Relaxed structures from a DFT study of B on O's site in YOF (R-3m)

They can include metastable forms and reference structures, such as a clean host or a free molecule. Learned potentials proposed many of the starting structures, and made any amorphous part.

A periodic cell (BF22O21Y22, charge -3), relaxed in r2SCAN:
66
Lattice="7.5924 -6.5752 0 -7.5924 -2.1917 6.2998 -1.8981 -7.6711 -6.2998" pbc="T T T"
F 0.205 -8.881 -5.769
Y 1.876 -9.852 -4.55
Y -1.901 -9.84 -4.552
Y 3.806 -13.149 -4.541
B -1.897 -7.664 -4.053
O 0.021 -11.004 -4.006
O 3.784 -10.895 -3.995
O 1.96 -7.667 -4.009
O -0.012 -13.156 -2.276
O -5.71 -9.874 -2.291
O 1.869 -9.868 -2.301
O 5.693 -9.841 -2.271
O -1.904 -9.978 -2.208
O -3.947 -6.495 -2.176
O 0.13 -6.488 -2.175
Y -3.777 -10.958 -1.753
Y -1.904 -7.663 -1.822
Y 1.889 -7.674 -1.752
Y 3.781 -10.954 -1.745
Y -0.024 -10.946 -1.746
Y -5.697 -7.674 -1.737
Y 5.7 -7.668 -1.719
Y -0.003 -4.38 -1.735
F -5.588 -12.098 -0.762
F -1.905 -12.033 -0.695
F -7.575 -8.765 -0.691
F -3.806 -8.785 -0.681
F 0.005 -8.766 -0.67
F 3.704 -8.81 -0.731
F -1.921 -5.462 -0.675
F 0.007 -2.204 -0.693
F 1.813 -11.988 -0.621
F 1.992 -5.459 -0.649
F 5.499 -7.786 0.541
F -1.885 -14.056 0.569
F 0.008 -4.467 0.644
F -3.785 -10.949 0.672
F -0.038 -10.928 0.704
F 1.887 -7.68 0.675
F -5.627 -7.619 0.654
F -3.809 -4.393 0.684
F 3.78 -4.33 0.662
F -1.897 -7.671 0.763
Y -1.906 -12.075 1.748
Y -3.788 -8.768 1.727
Y -0.006 -8.77 1.723
Y 3.812 -8.758 1.745
Y -5.694 -5.471 1.736
Y -1.883 -5.494 1.724
Y 1.904 -5.478 1.734
Y -7.609 -8.765 1.754
O -1.901 -9.86 2.295
O 1.889 -9.863 2.28
O -3.796 -6.564 2.305
O 0.021 -6.59 2.289
O 3.737 -6.591 2.292
O -7.569 -6.506 2.301
O -1.939 -3.342 2.285
O -3.774 -8.76 4.006
O 0.003 -8.776 3.996
O -5.671 -5.472 4.023
O -1.855 -5.515 3.983
Y -3.773 -6.571 4.574
Y 0.015 -6.583 4.591
Y -5.693 -3.287 4.578
F -1.909 -7.662 5.605

A periodic cell (BF22O21Y22, charge -1, atomic moments summing to 1.4 μB), relaxed in r2SCAN:
66
Lattice="7.5924 -6.5752 0 -7.5924 -2.1917 6.2998 -1.8981 -7.6711 -6.2998" pbc="T T T"
F 0.151 -8.848 -5.742
Y 3.667 -13.088 -4.55
Y -1.908 -9.97 -4.576
Y 1.868 -9.84 -4.566
B -1.897 -7.698 -4.097
O 0 -11.007 -4.012
O 3.776 -10.908 -4.005
O 1.949 -7.65 -4.005
O -0.007 -13.156 -2.272
O -5.692 -9.851 -2.294
O -1.901 -9.923 -2.266
O 5.694 -9.858 -2.284
O 1.862 -9.849 -2.314
O -3.876 -6.51 -2.257
O 0.063 -6.503 -2.256
Y -3.787 -10.96 -1.742
Y -0.013 -10.949 -1.742
Y 3.776 -10.937 -1.737
Y -5.694 -7.665 -1.732
Y -1.901 -7.672 -1.736
Y 1.893 -7.664 -1.733
Y 5.697 -7.674 -1.717
Y 0.006 -4.365 -1.737
F -5.612 -12.079 -0.749
F -1.904 -12.047 -0.676
F 1.86 -12 -0.656
F -7.566 -8.757 -0.665
F -3.776 -8.767 -0.691
F 3.71 -8.805 -0.721
F -0.011 -8.748 -0.683
F -1.917 -5.488 -0.694
F 1.939 -5.47 -0.664
F 0.009 -2.209 -0.672
F 5.551 -7.78 0.562
F -5.618 -7.623 0.647
F -1.892 -14.161 0.657
F -3.794 -10.939 0.682
F -0.015 -10.928 0.69
F -1.893 -7.671 0.721
F 1.884 -7.675 0.68
F -3.789 -4.39 0.685
F -0.015 -4.448 0.658
F 3.752 -4.333 0.661
Y -1.902 -12.058 1.732
Y -3.762 -8.767 1.739
Y 0.007 -8.774 1.744
Y 3.813 -8.766 1.736
Y -7.464 -8.703 1.745
Y -5.679 -5.451 1.733
Y -1.899 -5.509 1.742
Y 1.875 -5.499 1.74
O -1.889 -9.863 2.294
O 1.903 -9.856 2.286
O -3.796 -6.573 2.303
O 0.006 -6.594 2.305
O 3.746 -6.577 2.288
O -7.564 -6.52 2.288
O -1.921 -3.342 2.293
O -3.779 -8.766 4.015
O 0.007 -8.775 4.026
O -5.679 -5.467 4.015
O -1.87 -5.508 4.003
Y -3.787 -6.572 4.569
Y 0.006 -6.581 4.6
Y -5.678 -3.284 4.581
F -1.912 -7.668 5.636

A periodic cell (BF22O21Y22, charge +1), relaxed in r2SCAN:
66
Lattice="7.5924 -6.5752 0 -7.5924 -2.1917 6.2998 -1.8981 -7.6711 -6.2998" pbc="T T T"
F -0.036 -8.736 -5.572
Y 3.564 -13.051 -4.851
Y -1.885 -9.863 -4.551
Y 1.851 -9.82 -4.555
O -0.026 -10.972 -4.006
O 3.728 -10.943 -4.009
O 1.907 -7.645 -3.99
O 1.875 -14.167 -3.932
B -2.223 -7.528 -3.737
O -3.088 -6.868 -2.87
O -5.715 -9.875 -2.292
O 1.874 -9.855 -2.288
O 5.708 -9.864 -2.298
O -0.033 -13.161 -2.243
O -1.883 -9.902 -2.201
O 0.075 -6.554 -2.175
Y 3.823 -10.861 -1.762
Y 5.71 -7.681 -1.759
Y 0.008 -10.99 -1.74
Y -3.8 -10.941 -1.721
Y -5.809 -7.767 -1.696
Y 1.957 -7.656 -1.712
Y -0.003 -4.383 -1.71
Y -1.647 -7.774 -1.454
F 2.249 -12.262 -0.96
F 3.758 -8.819 -0.762
F -1.937 -12.056 -0.66
F -5.725 -12.007 -0.684
F -7.592 -8.775 -0.669
F -3.797 -8.577 -0.714
F -2.034 -5.538 -0.676
F 1.926 -5.478 -0.67
F 0.114 -8.841 -0.556
F -0.019 -2.19 -0.641
F 0.13 -11.123 0.589
F 5.463 -7.651 0.552
F 3.67 -4.291 0.591
F -1.937 -14.216 0.671
F -3.82 -10.896 0.665
F -5.739 -7.659 0.7
F 1.951 -7.648 0.727
F -0.044 -4.412 0.672
F -3.841 -4.335 0.699
F -1.857 -7.679 0.833
Y -1.892 -12.09 1.716
Y -3.782 -8.768 1.738
Y 3.789 -8.755 1.749
Y 1.85 -5.475 1.749
Y -7.569 -8.786 1.803
Y 0.037 -8.766 1.808
Y -5.699 -5.491 1.758
Y -1.92 -5.441 1.753
O -1.851 -9.906 2.251
O 1.887 -9.873 2.326
O -7.607 -6.607 2.324
O -3.81 -6.565 2.274
O -0.008 -6.562 2.317
O -1.891 -3.241 2.291
O -3.769 -8.763 3.984
O -0.003 -8.758 4.046
O -5.724 -5.479 4.005
O -1.926 -5.435 4
Y -3.83 -6.547 4.517
Y -0.031 -6.549 4.581
Y -5.715 -3.303 4.594
F -1.944 -7.615 5.507

A periodic cell (BF22O21Y22, charge +1, atomic moments summing to 1.5 μB), relaxed in r2SCAN:
66
Lattice="7.5924 -6.5752 0 -7.5924 -2.1917 6.2998 -1.8981 -7.6711 -6.2998" pbc="T T T"
F -0.117 -8.692 -5.523
Y 3.561 -13.009 -4.876
Y 1.833 -9.804 -4.565
Y -1.935 -9.84 -4.504
O 3.725 -10.92 -4.076
O 1.885 -14.159 -3.988
O -0.027 -10.959 -4.003
O 1.888 -7.646 -3.996
B -2.376 -7.462 -3.606
O -3.231 -6.696 -2.712
O -0.012 -13.174 -2.273
O -5.691 -9.864 -2.309
O 1.908 -9.871 -2.299
O 5.706 -9.899 -2.315
O -1.822 -9.915 -2.175
O 0.036 -6.616 -2.213
Y 3.85 -10.952 -1.813
Y 5.708 -7.713 -1.765
Y 0.051 -11.011 -1.738
Y -3.787 -10.943 -1.715
Y -5.748 -7.744 -1.743
Y 1.954 -7.682 -1.719
Y 0.001 -4.404 -1.712
Y -1.684 -7.797 -1.401
F 2.165 -12.211 -0.904
F -1.917 -12.074 -0.662
F -5.747 -11.985 -0.667
F -7.556 -8.774 -0.697
F 3.799 -8.831 -0.749
F -3.788 -8.619 -0.705
F 1.902 -5.494 -0.7
F -0.007 -2.215 -0.661
F 0.119 -8.831 -0.554
F -1.973 -5.539 -0.632
F -1.915 -14.254 0.621
F 0.112 -11.088 0.619
F 5.593 -7.64 0.566
F 3.655 -4.297 0.581
F -3.814 -10.886 0.652
F -5.721 -7.653 0.684
F 1.957 -7.653 0.715
F -3.821 -4.352 0.701
F -0.034 -4.415 0.68
F -1.87 -7.702 0.836
Y -1.886 -12.083 1.699
Y -3.803 -8.779 1.75
Y 3.807 -8.749 1.729
Y -5.684 -5.485 1.742
Y 1.84 -5.465 1.733
Y 0.043 -8.781 1.809
Y -7.603 -8.739 1.788
Y -1.916 -5.444 1.757
O -1.856 -9.915 2.258
O 1.907 -9.864 2.324
O -7.597 -6.594 2.315
O -3.805 -6.575 2.275
O -0.011 -6.575 2.305
O -1.889 -3.257 2.303
O -3.774 -8.779 3.99
O -0.003 -8.769 4.047
O -5.717 -5.481 3.995
O -1.926 -5.437 4.014
Y -3.833 -6.557 4.505
Y -0.013 -6.557 4.561
Y -5.705 -3.296 4.587
F -1.951 -7.622 5.502

A periodic cell (BF22O21Y22, charge +3), relaxed in r2SCAN:
66
Lattice="7.5924 -6.5752 0 -7.5924 -2.1917 6.2998 -1.8981 -7.6711 -6.2998" pbc="T T T"
F -0.147 -8.674 -5.526
Y 3.655 -13.049 -4.831
Y -1.892 -9.946 -4.579
Y 1.855 -9.806 -4.542
O 1.947 -14.171 -3.973
O 0.01 -10.957 -4.002
O 3.72 -10.978 -4.044
O 1.807 -7.597 -3.901
B -1.964 -6.778 -3.359
O -3.167 -6.738 -2.609
O -0.751 -6.714 -2.649
O -0.011 -13.148 -2.293
O -5.676 -9.869 -2.297
O 1.943 -9.878 -2.257
O 5.68 -9.889 -2.323
O -1.869 -9.752 -2.31
Y 0.034 -10.983 -1.755
Y 3.853 -10.941 -1.753
Y -5.755 -7.725 -1.772
Y -0.044 -4.33 -1.757
Y -3.809 -10.963 -1.719
Y 2.04 -7.766 -1.659
Y 5.749 -7.68 -1.748
Y -1.892 -7.913 -1.162
F 2.147 -12.207 -0.919
F 1.575 -5.681 -0.907
F -7.543 -8.766 -0.758
F -1.904 -11.911 -0.728
F 3.879 -8.788 -0.681
F -0.018 -2.234 -0.704
F -5.741 -12.006 -0.626
F -3.863 -8.713 -0.621
F 0.101 -8.66 -0.605
F -1.891 -5.568 -0.566
F -1.878 -14.108 0.496
F 3.627 -4.434 0.545
F 0.126 -10.985 0.602
F -5.689 -7.628 0.645
F -3.842 -10.91 0.737
F 2.015 -7.653 0.726
F -3.802 -4.364 0.678
F 0.025 -4.35 0.695
F 5.82 -7.6 0.758
F -1.907 -7.733 0.969
Y -7.516 -8.653 1.513
Y -1.903 -12.059 1.691
Y -5.666 -5.464 1.743
Y 1.87 -5.488 1.741
Y -3.832 -8.793 1.847
Y 0.074 -8.791 1.827
Y 3.837 -8.762 1.758
Y -1.916 -5.454 1.778
O -1.854 -9.91 2.3
O 1.946 -9.864 2.327
O -7.57 -6.573 2.292
O -3.818 -6.582 2.298
O 0.002 -6.567 2.271
O -1.868 -3.283 2.313
O 0.029 -8.761 4.04
O -5.72 -5.483 4.02
O -1.938 -5.452 4.037
O -3.768 -8.794 4.059
Y -3.83 -6.556 4.524
Y -0.025 -6.546 4.517
Y -5.681 -3.309 4.575
F -1.918 -7.66 5.536

A periodic cell (BF22O21Y22, charge -2, atomic moments summing to 0.7 μB), relaxed in r2SCAN:
66
Lattice="7.5924 -6.5752 0 -7.5924 -2.1917 6.2998 -1.8981 -7.6711 -6.2998" pbc="T T T"
F 0.158 -8.862 -5.758
Y 1.865 -9.839 -4.559
Y 3.725 -13.098 -4.521
Y -1.905 -9.939 -4.544
B -1.897 -7.662 -4.056
O 0.012 -11.01 -4.006
O 3.776 -10.894 -4
O 1.956 -7.656 -4.01
O -0.012 -13.158 -2.273
O -1.903 -9.964 -2.253
O -5.704 -9.867 -2.294
O 1.868 -9.859 -2.307
O 5.695 -9.845 -2.279
O -3.94 -6.5 -2.218
O 0.124 -6.494 -2.216
Y -1.904 -7.652 -1.806
Y -3.784 -10.96 -1.744
Y -0.016 -10.949 -1.738
Y 3.781 -10.946 -1.741
Y -5.702 -7.676 -1.731
Y 1.898 -7.672 -1.741
Y 5.697 -7.672 -1.719
Y -0.001 -4.374 -1.735
F -5.605 -12.087 -0.755
F -1.906 -12.032 -0.687
F -7.575 -8.769 -0.669
F -3.792 -8.781 -0.692
F -0.003 -8.761 -0.68
F 3.718 -8.806 -0.724
F -1.922 -5.475 -0.693
F 1.978 -5.467 -0.65
F 0.007 -2.206 -0.676
F 1.831 -11.989 -0.63
F -1.888 -14.11 0.582
F 5.542 -7.774 0.552
F -5.619 -7.617 0.648
F -0.004 -4.474 0.641
F -3.791 -10.945 0.676
F -0.031 -10.928 0.699
F -1.896 -7.669 0.733
F 1.888 -7.683 0.676
F -3.797 -4.39 0.683
F 3.765 -4.322 0.664
Y -1.903 -12.073 1.741
Y -3.772 -8.767 1.728
Y -0.003 -8.774 1.729
Y 3.816 -8.759 1.738
Y -5.682 -5.457 1.733
Y -1.893 -5.509 1.73
Y 1.891 -5.493 1.735
Y -7.527 -8.711 1.774
O -1.896 -9.863 2.292
O 1.897 -9.859 2.282
O -3.796 -6.569 2.304
O 0.013 -6.595 2.294
O 3.741 -6.586 2.289
O -7.562 -6.508 2.294
O -1.933 -3.347 2.289
O -3.773 -8.763 4.008
O 0.005 -8.776 4.013
O -5.675 -5.471 4.021
O -1.864 -5.513 3.993
Y -3.78 -6.575 4.573
Y 0.009 -6.581 4.592
Y -5.685 -3.289 4.579
F -1.909 -7.667 5.628

A periodic cell (BF22O21Y22, atomic moments summing to 0.7 μB), relaxed in r2SCAN:
66
Lattice="7.5924 -6.5752 0 -7.5924 -2.1917 6.2998 -1.8981 -7.6711 -6.2998" pbc="T T T"
F -0.061 -8.719 -5.576
Y 3.604 -13.051 -4.843
Y 1.828 -9.813 -4.565
Y -1.932 -9.757 -4.475
Y -0.056 -6.591 -4.469
O 3.731 -10.891 -4.088
O -0.026 -10.958 -3.993
O 1.89 -7.652 -3.987
O 1.878 -14.161 -3.949
B -2.294 -7.516 -3.68
O -3.116 -6.631 -2.763
O -0.025 -13.168 -2.257
O -5.712 -9.874 -2.301
O 1.902 -9.888 -2.305
O 5.71 -9.895 -2.316
O 0.079 -6.566 -2.163
O -1.846 -9.961 -2.124
Y 3.863 -10.983 -1.845
Y 5.7 -7.716 -1.766
Y 0.041 -11.003 -1.736
Y -3.791 -10.945 -1.721
Y -5.775 -7.755 -1.722
Y 1.957 -7.691 -1.719
Y 0.002 -4.396 -1.695
Y -1.681 -7.789 -1.472
F 2.183 -12.227 -0.906
F 3.768 -8.872 -0.783
F -1.935 -12.087 -0.653
F -5.73 -12.003 -0.687
F -7.574 -8.775 -0.697
F -3.802 -8.585 -0.729
F 1.939 -5.492 -0.684
F 0.125 -8.831 -0.561
F -1.976 -5.512 -0.613
F -0.031 -2.197 -0.648
F 5.457 -7.651 0.514
F -1.907 -14.208 0.624
F 0.114 -11.1 0.612
F -3.823 -10.857 0.636
F 3.656 -4.292 0.591
F -5.719 -7.656 0.691
F 1.963 -7.653 0.719
F -3.834 -4.356 0.722
F -0.018 -4.432 0.677
F -1.878 -7.693 0.842
Y -1.882 -12.086 1.697
Y -3.806 -8.771 1.741
Y 3.799 -8.754 1.737
Y 1.85 -5.451 1.74
Y -1.911 -5.439 1.75
Y 0.03 -8.771 1.799
Y -5.693 -5.495 1.753
O -1.859 -9.914 2.249
O 1.885 -9.87 2.325
O -7.598 -6.598 2.325
O -3.81 -6.571 2.287
O -0.002 -6.573 2.309
O -1.894 -3.251 2.298
O -3.771 -8.778 3.986
O -0.012 -8.77 4.039
O -5.717 -5.481 4.009
O -1.92 -5.441 4.004
Y -3.824 -6.557 4.521
Y -0.021 -6.561 4.572
Y -5.719 -3.3 4.593
F -1.942 -7.615 5.505

A periodic cell (BF22O21Y22, charge +2, atomic moments summing to 0.6 μB), relaxed in r2SCAN:
66
Lattice="7.5924 -6.5752 0 -7.5924 -2.1917 6.2998 -1.8981 -7.6711 -6.2998" pbc="T T T"
F -0.125 -8.689 -5.555
Y 3.732 -13.054 -4.786
Y -1.891 -9.899 -4.547
Y 1.843 -9.799 -4.545
O 3.7 -10.937 -4.074
O 1.97 -14.18 -3.957
O 0.014 -10.954 -3.994
O 1.792 -7.601 -3.892
B -1.958 -6.678 -3.306
O -3.223 -6.601 -2.505
O -0.691 -6.557 -2.542
O -0.007 -13.167 -2.304
O -5.677 -9.883 -2.295
O -1.862 -9.86 -2.267
O 1.94 -9.886 -2.254
O 5.675 -9.887 -2.32
Y 3.86 -10.975 -1.762
Y -5.734 -7.732 -1.761
Y 5.739 -7.691 -1.752
Y -0.057 -4.363 -1.764
Y -3.812 -10.99 -1.711
Y 0.049 -11.013 -1.742
Y 2.025 -7.763 -1.666
Y -1.887 -7.936 -1.283
F 2.103 -12.2 -0.869
F 1.623 -5.662 -0.885
F -7.538 -8.773 -0.758
F -1.905 -11.962 -0.693
F 3.865 -8.775 -0.685
F -3.863 -8.727 -0.655
F -0.017 -2.226 -0.708
F -5.738 -12.034 -0.637
F 0.105 -8.658 -0.624
F -1.893 -5.496 -0.525
F -1.876 -14.159 0.452
F 0.127 -10.952 0.594
F 3.646 -4.455 0.554
F -3.862 -10.891 0.713
F -5.692 -7.658 0.662
F 2.018 -7.651 0.73
F 5.799 -7.621 0.733
F -3.818 -4.348 0.686
F 0.053 -4.337 0.706
F -1.917 -7.745 0.887
Y -7.588 -8.652 1.555
Y -1.914 -12.096 1.701
Y -5.661 -5.461 1.733
Y 1.887 -5.484 1.73
Y -3.837 -8.791 1.821
Y 0.052 -8.803 1.799
Y 3.839 -8.761 1.758
Y -1.908 -5.459 1.758
O 0.002 -6.577 2.249
O -1.867 -9.919 2.288
O 1.934 -9.86 2.325
O -3.806 -6.585 2.29
O -7.559 -6.53 2.26
O -1.866 -3.284 2.315
O -3.772 -8.798 4.037
O 0.018 -8.769 4.023
O -5.712 -5.493 4.012
O -1.931 -5.47 4.031
Y -3.829 -6.572 4.531
Y -0.023 -6.568 4.499
Y -5.689 -3.318 4.571
F -1.92 -7.675 5.545

A periodic cell (BF22O21Y22, charge +5), relaxed in r2SCAN:
66
Lattice="7.5924 -6.5752 0 -7.5924 -2.1917 6.2998 -1.8981 -7.6711 -6.2998" pbc="T T T"
F 0.008 -8.801 -5.606
Y 3.487 -13.124 -4.896
Y 1.809 -9.839 -4.482
O -2.06 -7.611 -4.448
O 3.692 -11.076 -4.093
O -0.165 -10.876 -3.779
O 1.76 -7.647 -3.812
B -2.1 -6.904 -3.305
O -0.922 -6.457 -2.772
O -3.269 -6.754 -2.554
O 5.709 -9.939 -2.403
O 2.002 -9.98 -2.253
O 0.073 -13.234 -2.2
O -5.67 -9.92 -2.223
O 3.749 -6.61 -2.161
Y 3.898 -10.986 -1.804
Y -0.023 -4.378 -1.837
Y -5.645 -7.796 -1.749
Y 5.705 -7.741 -1.741
Y 0.258 -11.155 -1.598
Y 2.045 -7.879 -1.594
Y -3.919 -11.05 -1.541
Y -1.691 -7.485 -0.966
F -0.112 -8.926 -0.948
F 2.213 -12.244 -0.761
F -1.841 -11.576 -0.796
F -3.391 -8.865 -0.844
F 0.675 -6.292 -0.836
F -0.038 -2.273 -0.756
F 3.858 -8.921 -0.713
F -7.535 -8.816 -0.744
F -5.696 -12.131 -0.594
F -1.932 -5.397 -0.479
F 3.433 -4.56 0.53
F -1.839 -14.079 0.561
F -5.483 -7.87 0.591
F 5.594 -7.758 0.621
F 0.18 -10.953 0.692
F 0.088 -4.371 0.694
F -3.902 -10.917 0.809
F 1.957 -7.785 0.754
F -3.687 -4.34 0.863
F -1.833 -7.69 1.105
Y -7.45 -8.695 1.486
Y 0.001 -2.253 1.484
Y -1.877 -12.061 1.671
Y 3.847 -8.815 1.805
Y -5.578 -5.488 1.77
Y 0.091 -8.856 1.901
Y -3.807 -8.824 1.914
Y 1.812 -5.508 1.865
Y -1.834 -5.388 1.919
O -7.462 -6.597 2.2
O -1.879 -9.921 2.321
O -3.736 -6.597 2.338
O 3.797 -6.566 2.349
O 1.969 -9.928 2.402
O 0.028 -6.599 2.372
O -1.672 -3.165 2.537
O 0.026 -8.833 4.071
O -5.678 -5.608 4.089
O -1.856 -5.472 4.12
Y -3.743 -6.571 4.537
Y 0.032 -6.652 4.591
Y -5.673 -3.375 4.609
F -1.898 -7.695 5.531

A periodic cell (BF22O21Y22, charge +4, atomic moments summing to 0.5 μB), relaxed in r2SCAN:
66
Lattice="7.5924 -6.5752 0 -7.5924 -2.1917 6.2998 -1.8981 -7.6711 -6.2998" pbc="T T T"
F 0.025 -8.806 -5.588
Y 3.53 -13.11 -4.84
Y -1.904 -9.897 -4.689
O -1.968 -7.443 -4.567
Y 1.835 -9.86 -4.502
O 3.722 -11.065 -4.031
O 1.894 -14.218 -3.941
O -0.109 -10.938 -3.87
O 1.808 -7.645 -3.85
B -1.977 -6.989 -3.297
O -3.185 -6.788 -2.604
O -0.769 -6.718 -2.645
O -5.704 -9.914 -2.261
O 1.969 -9.947 -2.251
O 5.699 -9.945 -2.325
O -0.006 -13.205 -2.227
O 3.812 -6.649 -2.198
Y 3.883 -10.993 -1.754
Y -0.03 -4.392 -1.761
Y 0.177 -11.099 -1.662
Y -5.75 -7.79 -1.747
Y 5.725 -7.742 -1.724
Y -3.928 -11.055 -1.617
Y 2.044 -7.829 -1.618
Y -1.87 -7.818 -1.03
F 2.172 -12.251 -0.863
F 1.516 -5.773 -0.856
F -1.883 -11.485 -0.784
F 3.835 -8.89 -0.696
F -7.558 -8.822 -0.736
F -0.025 -2.254 -0.69
F -5.711 -12.11 -0.636
F -3.755 -8.823 -0.645
F 0.038 -8.784 -0.632
F -1.894 -5.61 -0.526
F -1.815 -13.949 0.461
F -5.597 -7.726 0.641
F 3.544 -4.461 0.6
F 0.162 -11.053 0.67
F 5.616 -7.736 0.677
F 0.002 -4.371 0.708
F -3.891 -10.975 0.799
F 1.98 -7.734 0.753
F -3.728 -4.396 0.757
F -1.889 -7.748 1.073
Y -7.433 -8.702 1.504
Y -1.889 -12.077 1.713
Y 3.83 -8.82 1.781
Y -5.633 -5.516 1.781
Y 1.812 -5.506 1.788
Y 0.087 -8.862 1.853
Y -3.812 -8.845 1.894
Y -1.882 -5.449 1.86
O -1.862 -9.948 2.317
O -7.528 -6.647 2.303
O -3.79 -6.62 2.349
O 0.011 -6.614 2.31
O 1.955 -9.932 2.356
O -1.769 -3.245 2.453
O 0.02 -8.83 4.053
O -5.716 -5.551 4.058
O -1.902 -5.503 4.094
Y -0.013 -6.658 4.547
Y -3.823 -6.611 4.558
Y -5.691 -3.373 4.6
F -1.91 -7.697 5.567

A periodic cell (BF22O21Y22, charge +5), relaxed in r2SCAN:
66
Lattice="7.5924 -6.5752 0 -7.5924 -2.1917 6.2998 -1.8981 -7.6711 -6.2998" pbc="T T T"
F 0.018 -8.803 -5.58
Y 3.525 -13.116 -4.804
Y 1.867 -9.891 -4.518
O -1.946 -7.408 -4.526
O 3.727 -11.075 -3.97
O 1.878 -14.201 -3.893
O -0.075 -10.916 -3.897
O 1.874 -7.696 -3.882
B -1.94 -6.93 -3.262
O -3.14 -6.78 -2.569
O -0.719 -6.805 -2.598
O -5.753 -9.922 -2.268
O -0.079 -13.157 -2.2
O 5.703 -9.97 -2.222
O 1.974 -9.947 -2.235
O 3.803 -6.629 -2.171
F -1.863 -9.936 -1.987
Y 0.208 -11.053 -1.691
Y -3.973 -10.996 -1.65
Y 3.873 -11.007 -1.682
Y -5.819 -7.782 -1.714
Y 5.71 -7.741 -1.672
Y -0.013 -4.421 -1.705
Y 2.046 -7.818 -1.603
Y -1.884 -7.849 -0.992
F 2.12 -12.244 -0.833
F 1.536 -5.772 -0.795
F 3.821 -8.88 -0.663
F -7.597 -8.814 -0.708
F -3.835 -8.763 -0.664
F -5.702 -12.082 -0.615
F 0.068 -8.766 -0.601
F -0.023 -2.268 -0.649
F -1.87 -5.655 -0.486
F -1.868 -13.753 0.372
F -0.112 -11.15 0.576
F -3.64 -11.034 0.65
F 3.563 -4.454 0.622
F -5.61 -7.713 0.676
F 5.621 -7.711 0.719
F -0.006 -4.374 0.746
F 1.983 -7.729 0.781
F -3.742 -4.418 0.756
F -1.906 -7.768 1.093
Y -7.389 -8.753 1.527
Y -0.004 -2.257 1.598
Y 3.794 -8.821 1.771
Y -5.658 -5.556 1.794
Y 1.802 -5.516 1.793
Y -1.893 -12.116 1.862
Y 0.056 -8.878 1.865
Y -3.788 -8.842 1.925
Y -1.887 -5.442 1.878
O 1.902 -9.979 2.319
O -0.005 -6.641 2.312
O -1.884 -9.962 2.39
O -7.543 -6.703 2.361
O -3.785 -6.61 2.377
O -1.805 -3.219 2.427
O 0.014 -8.87 4.065
O -5.716 -5.568 4.079
O -1.857 -5.446 4.128
Y -0.028 -6.712 4.543
Y -3.804 -6.594 4.585
Y -5.716 -3.4 4.602
F -1.905 -7.694 5.591

A periodic cell (BF22O21Y22, charge +3), relaxed in r2SCAN:
66
Lattice="7.5924 -6.5752 0 -7.5924 -2.1917 6.2998 -1.8981 -7.6711 -6.2998" pbc="T T T"
F -0.106 -8.692 -5.554
Y 3.623 -13.073 -4.842
Y -1.896 -9.915 -4.575
Y 1.854 -9.812 -4.545
O 3.715 -11 -4.055
O 1.928 -14.185 -3.972
O 0 -10.951 -4.005
O 1.815 -7.611 -3.896
B -1.989 -6.91 -3.406
O -0.786 -6.759 -2.705
O -3.181 -6.787 -2.644
O -0.007 -13.147 -2.289
O -5.673 -9.878 -2.293
O 1.943 -9.898 -2.261
O 5.676 -9.894 -2.33
O -1.867 -9.756 -2.296
Y 0.03 -10.983 -1.756
Y 3.854 -10.958 -1.765
Y -5.747 -7.732 -1.775
Y -0.046 -4.329 -1.759
Y -3.8 -10.961 -1.719
Y 2.052 -7.782 -1.653
Y 5.747 -7.686 -1.75
Y -1.889 -7.903 -1.152
F 2.172 -12.23 -0.906
F 1.485 -5.743 -0.928
F -7.541 -8.765 -0.763
F -1.907 -11.929 -0.716
F 3.872 -8.81 -0.692
F -0.018 -2.232 -0.704
F -5.718 -12.034 -0.633
F -3.856 -8.711 -0.618
F 0.101 -8.672 -0.611
F -1.886 -5.584 -0.587
F -1.868 -14.133 0.526
F 3.595 -4.478 0.521
F 0.13 -10.998 0.599
F -3.843 -10.91 0.74
F 2.015 -7.667 0.727
F -5.683 -7.647 0.655
F 5.772 -7.619 0.721
F -3.787 -4.371 0.677
F 0.02 -4.346 0.695
F -1.898 -7.73 0.977
Y -7.505 -8.669 1.511
Y -1.902 -12.069 1.689
Y -5.663 -5.474 1.739
Y 1.858 -5.488 1.746
Y 0.078 -8.797 1.829
Y 3.837 -8.776 1.755
Y -1.904 -5.449 1.775
Y -3.826 -8.798 1.85
O -1.849 -9.916 2.296
O 1.947 -9.879 2.327
O -7.565 -6.585 2.295
O -3.81 -6.582 2.294
O 0.006 -6.574 2.278
O -1.858 -3.274 2.314
O 0.034 -8.77 4.043
O -5.715 -5.496 4.025
O -1.924 -5.45 4.026
O -3.767 -8.791 4.065
Y -0.018 -6.551 4.524
Y -3.809 -6.549 4.516
Y -5.673 -3.319 4.576
F -1.906 -7.652 5.528
